Relaxed structures: SnGeSSe3

The amount of Sb in SnGeSSe3 was varied, by putting it in place of one Sn atom (next to 3 S and 3 Se) in cells of 36 and 24 atoms. In each cell the atoms and the lattice relaxed.

SnGeSSe3 (P3m1), relaxed in rVV10 (our DFT code) (doubtful: it relaxed to a cell whose proportions differ from the given one's by over 8%):
{"group": "P3m1", "cell": {"a": 3.8, "c": 23.275}, "sites": [["Ge", "1b", "1/3", "2/3", 0.2537], ["Ge", "1b", "1/3", "2/3", 0.4932], ["S", "1a", 0, 0, 0.1957], ["S", "1a", 0, 0, 0.6761], ["Se", "1a", 0, 0, 0.4279], ["Se", "1a", 0, 0, 0.9381], ["Se", "1c", "2/3", "1/3", 0.0801], ["Se", "1c", "2/3", "1/3", 0.3181], ["Se", "1c", "2/3", "1/3", 0.5573], ["Se", "1c", "2/3", "1/3", 0.8107], ["Sn", "1b", "1/3", "2/3", 0.0092], ["Sn", "1b", "1/3", "2/3", 0.7401]]}

SnGeSSe3 (P3m1), relaxed in vdW-DF2 (VASP):
{"group": "P3m1", "cell": {"a": 3.896, "c": 24.55}, "sites": [["Ge", "1b", "1/3", "2/3", 0.254], ["Ge", "1b", "1/3", "2/3", 0.4925], ["S", "1a", 0, 0, 0.1977], ["S", "1a", 0, 0, 0.6802], ["Se", "1a", 0, 0, 0.429], ["Se", "1a", 0, 0, 0.9402], ["Se", "1c", "2/3", "1/3", 0.0764], ["Se", "1c", "2/3", "1/3", 0.3165], ["Se", "1c", "2/3", "1/3", 0.555], ["Se", "1c", "2/3", "1/3", 0.8089], ["Sn", "1b", "1/3", "2/3", 0.0085], ["Sn", "1b", "1/3", "2/3", 0.7412]]}

SnGeSSe3 (P3m1), relaxed in r2SCAN+D3(BJ)+SOC (our DFT code):
{"group": "P3m1", "cell": {"a": 3.671, "c": 24.405}, "sites": [["Ge", "1b", "1/3", "2/3", 0.2506], ["Ge", "1b", "1/3", "2/3", 0.4969], ["S", "1a", 0, 0, 0.1962], ["S", "1a", 0, 0, 0.6827], ["Se", "1a", 0, 0, 0.4366], ["Se", "1a", 0, 0, 0.9394], ["Se", "1c", "2/3", "1/3", 0.0724], ["Se", "1c", "2/3", "1/3", 0.3103], ["Se", "1c", "2/3", "1/3", 0.557], ["Se", "1c", "2/3", "1/3", 0.809], ["Sn", "1b", "1/3", "2/3", 0.006], ["Sn", "1b", "1/3", "2/3", 0.7428]]}

Sb substituting for Sn (next to 3 S and 3 Se) in SnGeSSe3 (P3m1), 16.7% Sb, relaxed in r2SCAN+D3(BJ) (our DFT code):
{"group": "P31m", "cell": {"a": 6.364, "c": 24.415}, "sites": [["Ge", "1a", 0, 0, 0.2505], ["Ge", "1a", 0, 0, 0.4969], ["Ge", "2b", "1/3", "2/3", 0.2505], ["Ge", "2b", "1/3", "2/3", 0.497], ["S", "3c", 0, 0.6602, 0.6818], ["S", "3c", 0, 0.6667, 0.1962], ["Sb", "1a", 0, 0, 0.7438], ["Se", "3c", 0, 0.3334, 0.3101], ["Se", "3c", 0, 0.3335, 0.5572], ["Se", "3c", 0, 0.3335, 0.0724], ["Se", "3c", 0, 0.339, 0.8099], ["Se", "3c", 0, 0.6664, 0.4367], ["Se", "3c", 0, 0.6668, 0.9395], ["Sn", "1a", 0, 0, 0.0063], ["Sn", "2b", "1/3", "2/3", 0.0061], ["Sn", "2b", "1/3", "2/3", 0.7422]]}

Sb substituting for Sn (next to 3 S and 3 Se) in SnGeSSe3 (P3m1), 16.7% Sb, relaxed in rVV10 (our DFT code) (doubtful: it relaxed to a cell whose proportions differ from the given one's by over 8%):
{"group": "P31m", "cell": {"a": 6.648, "c": 22.726}, "sites": [["Ge", "1a", 0, 0, 0.2578], ["Ge", "1a", 0, 0, 0.4888], ["Ge", "2b", "1/3", "2/3", 0.2585], ["Ge", "2b", "1/3", "2/3", 0.4883], ["S", "3c", 0, 0.653, 0.6716], ["S", "3c", 0, 0.6671, 0.2002], ["Sb", "1a", 0, 0, 0.7391], ["Se", "3c", 0, 0.3325, 0.3252], ["Se", "3c", 0, 0.3326, 0.5531], ["Se", "3c", 0, 0.3333, 0.0836], ["Se", "3c", 0, 0.3385, 0.811], ["Se", "3c", 0, 0.6664, 0.4204], ["Se", "3c", 0, 0.6666, 0.9389], ["Sn", "1a", 0, 0, 0.0113], ["Sn", "2b", "1/3", "2/3", 0.0113], ["Sn", "2b", "1/3", "2/3", 0.7374]]}

Sb substituting for Sn (next to 3 S and 3 Se) in SnGeSSe3 (P3m1), 16.7% Sb, relaxed in vdW-DF2 (VASP):
{"group": "P31m", "cell": {"a": 6.777, "c": 24.31}, "sites": [["Ge", "1a", 0, 0, 0.255], ["Ge", "1a", 0, 0, 0.4924], ["Ge", "2b", "1/3", "2/3", 0.2537], ["Ge", "2b", "1/3", "2/3", 0.4922], ["S", "3c", 0, 0.6536, 0.6774], ["S", "3c", 0, 0.6645, 0.1974], ["Sb", "1a", 0, 0, 0.7419], ["Se", "3c", 0, 0.333, 0.0783], ["Se", "3c", 0, 0.3335, 0.317], ["Se", "3c", 0, 0.3343, 0.5553], ["Se", "3c", 0, 0.3394, 0.8094], ["Se", "3c", 0, 0.6655, 0.428], ["Se", "3c", 0, 0.6661, 0.941], ["Sn", "1a", 0, 0, 0.0096], ["Sn", "2b", "1/3", "2/3", 0.0099], ["Sn", "2b", "1/3", "2/3", 0.739]]}

Sb substituting for Sn (next to 3 S and 3 Se) in SnGeSSe3 (P3m1), 16.7% Sb, relaxed in r2SCAN+D3(BJ)+SOC (our DFT code):
{"group": "P31m", "cell": {"a": 6.365, "c": 24.411}, "sites": [["Ge", "1a", 0, 0, 0.2505], ["Ge", "1a", 0, 0, 0.4969], ["Ge", "2b", "1/3", "2/3", 0.2505], ["Ge", "2b", "1/3", "2/3", 0.4969], ["S", "3c", 0, 0.6601, 0.6817], ["S", "3c", 0, 0.6665, 0.1962], ["Sb", "1a", 0, 0, 0.7438], ["Se", "3c", 0, 0.3333, 0.0724], ["Se", "3c", 0, 0.3333, 0.3101], ["Se", "3c", 0, 0.3334, 0.5571], ["Se", "3c", 0, 0.3391, 0.8099], ["Se", "3c", 0, 0.6663, 0.4367], ["Se", "3c", 0, 0.6664, 0.9395], ["Sn", "1a", 0, 0, 0.0061], ["Sn", "2b", "1/3", "2/3", 0.0062], ["Sn", "2b", "1/3", "2/3", 0.7421]]}

Sb substituting for Sn (next to 3 S and 3 Se) in SnGeSSe3 (P3m1), 25% Sb, relaxed in r2SCAN+D3(BJ) (our DFT code):
24
Lattice="3.6728 0 0 -1.8364 -3.1807 0 0 0 -48.6913" pbc="T T T"
Se 1.836 -1.06 -47.246
Se 0 -2.12 -44.06
Sn 0 0 -42.444
S 1.836 -1.06 -40.977
Se 0 -2.12 -37.906
Ge 0 0 -36.44
Se 1.836 -1.06 -34.969
Se 0 -2.12 -31.874
Ge 0 0 -30.421
S 1.836 -1.06 -29.092
Se 0 -2.12 -26.068
Sn 0 0 -24.451
Se 1.836 -1.06 -22.82
Se 0 -2.12 -19.767
Sb 0 0 -18.053
S 1.836 -1.06 -16.488
Se 0 -2.12 -13.591
Ge 0 0 -12.118
Se 1.836 -1.06 -10.647
Se 0 -2.12 -7.594
Ge 0 0 -6.138
S 1.836 -1.06 -4.813
Se 0 -2.12 -1.797
Sn 0 0 -0.179

Sb substituting for Sn (next to 3 S and 3 Se) in SnGeSSe3 (P3m1), 25% Sb, relaxed in rVV10 (our DFT code) (doubtful: it relaxed to a cell whose proportions differ from the given one's by over 8%):
24
Lattice="3.806 0 0 -1.903 -3.2961 0 0 0 -46.345" pbc="T T T"
Se 1.903 -1.099 -44.926
Se 0 -2.197 -41.973
Sn 0 0 -40.332
S 1.903 -1.099 -38.844
Se 0 -2.197 -36.089
Ge 0 0 -34.598
Se 1.903 -1.099 -33.08
Se 0 -2.197 -30.509
Ge 0 0 -29.017
S 1.903 -1.099 -27.664
Se 0 -2.197 -24.987
Sn 0 0 -23.341
Se 1.903 -1.099 -21.675
Se 0 -2.197 -18.84
Sb 0 0 -17.098
S 1.903 -1.099 -15.502
Se 0 -2.197 -12.965
Ge 0 0 -11.453
Se 1.903 -1.099 -9.933
Se 0 -2.197 -7.458
Ge 0 0 -5.956
S 1.903 -1.099 -4.613
Se 0 -2.197 -1.881
Sn 0 0 -0.233

Sb substituting for Sn (next to 3 S and 3 Se) in SnGeSSe3 (P3m1), 25% Sb, relaxed in r2SCAN+D3(BJ)+SOC (our DFT code):
24
Lattice="3.6738 0 0 -1.8369 -3.1816 0 0 0 -48.6833" pbc="T T T"
Se 1.837 -1.061 -47.235
Se 0 -2.121 -44.051
Sn 0 0 -42.435
S 1.837 -1.061 -40.969
Se 0 -2.121 -37.898
Ge 0 0 -36.432
Se 1.837 -1.061 -34.96
Se 0 -2.121 -31.871
Ge 0 0 -30.417
S 1.837 -1.061 -29.089
Se 0 -2.121 -26.067
Sn 0 0 -24.45
Se 1.837 -1.061 -22.818
Se 0 -2.121 -19.767
Sb 0 0 -18.051
S 1.837 -1.061 -16.486
Se 0 -2.121 -13.591
Ge 0 0 -12.117
Se 1.837 -1.061 -10.646
Se 0 -2.121 -7.591
Ge 0 0 -6.136
S 1.837 -1.061 -4.811
Se 0 -2.121 -1.795
Sn 0 0 -0.176
